Relaxed structures: CuBi2PtO6

In CuBi2PtO6, every Bi atom was replaced by As, In or Sb. Each began in the structure of CuBi2PtO6, and the atoms and the lattice relaxed within its symmetry.

CuBi2PtO6 (R3), spin-polarized, relaxed in PBEsol (VASP):
{"group": "R3", "cell": {"a": 5.648, "c": 13.569}, "sites": [["Bi", "3a", 0, 0, 0.4925], ["Bi", "3a", 0, 0, 0.9985], ["Cu", "3a", 0, 0, 0.2276], ["O", "9b", 0.0923, 0.3511, 0.7906], ["O", "9b", 0.094, 0.7325, 0.2915], ["Pt", "3a", 0, 0, 0.718]]}

CuIn2PtO6 (R3), held on the lattice of CuBi2PtO6, spin-polarized, relaxed in PBEsol (VASP):
{"group": "R3", "cell": {"a": 5.648, "c": 13.569}, "sites": [["Cu", "3a", 0, 0, 0.2382], ["In", "3a", 0, 0, 0.0133], ["In", "3a", 0, 0, 0.4979], ["O", "9b", 0.0388, 0.3383, 0.7846], ["O", "9b", 0.052, 0.6793, 0.2887], ["Pt", "3a", 0, 0, 0.7135]]}
